Crystal record: Ir3Rh3Sn2 (R-3m)

Ir3Rh3Sn2 was derived from Rh3Sn (Pm-3m) by making a 1 + 1 superlattice of Rh and Ir (111) planes.

Structure relaxed by r2SCAN in the program VASP. Also run on that structure: LDA (VASP) and all-electron LDA (VWN) (FLEUR). Relaxed separately: the machine-learned potential PET-OMAD-S.

Computing times, on virtual CPUs of a shared AMD EPYC server
Method | k-points | One run
r2SCAN (VASP) | 8×8×8 | not given
r2SCAN (GPAW) | 8×8×8 | 2.8 min on 8 CPUs
LDA (VASP) | 8×8×8 | not given
LDA (VWN) (FLEUR) | 8×8×8 | not given
LAK (VASP) | 8×8×8 | not given
OFR2 (VASP) | 8×8×8 | not given
PET-OMAD-S | n/a | under 1 s on 1 CPU
PBEsol+DMFT (w2dynamics) | 8×8×8 | not given
One run is the wall time to compute the 8-atom cell from scratch, at fixed geometry with those k-points, plus any analysis of its bands, orbitals and charges, which differs between methods. DMFT's k-points and times are for primitive cells, which can have fewer atoms, and one run covers its bands and all the iterations of its loop.

The density of states is a broadened average over interpolated bands, and can be 20% or more from the value at the Fermi level itself. The k-mesh alone can make changes of about 3% in the density of states, so its trend here is hardly resolved.

data_Ir3Rh3Sn2
_symmetry_space_group_name_H-M 'R-3m'
_symmetry_Int_Tables_number 166
_cell_length_a 5.58
_cell_length_b 5.58
_cell_length_c 13.67
_cell_angle_alpha 90
_cell_angle_beta 90
_cell_angle_gamma 120
loop_
_atom_site_label
_atom_site_fract_x
_atom_site_fract_y
_atom_site_fract_z
Ir1 0 0.5 0
Rh1 0 0.5 0.5
Sn1 0 0 0
Sn2 0 0 0.5

At 0 K, PET-OMAD-S finds no imaginary vibration in a supercell of 64 atoms.

Property | Method and value
Formation energy (eV/atom) | r2SCAN gives −0.101, PET-OMAD-S gives −0.133
Volume per atom (Å³) | r2SCAN gives 15.36, PET-OMAD-S gives 15.05
Bulk modulus (GPa) | PET-OMAD-S gives 259
Density of states within 0.4 eV of E_F (states/eV per atom) | r2SCAN gives 0.99, LDA gives 1.08, LDA (VWN) gives 1.09

It has no band gap in r2SCAN, and the states at the Fermi level are mainly Ir d and Rh d. Dynamical mean-field theory (PBEsol+DMFT in w2dynamics; U = 4.5 eV and J = 0.67 eV on Rh d) describes the paramagnet at 600 K. Such results depend on U and J. The paramagnet is a Fermi liquid. It has a mass enhancement of 1.1 and no large unscreened d moment.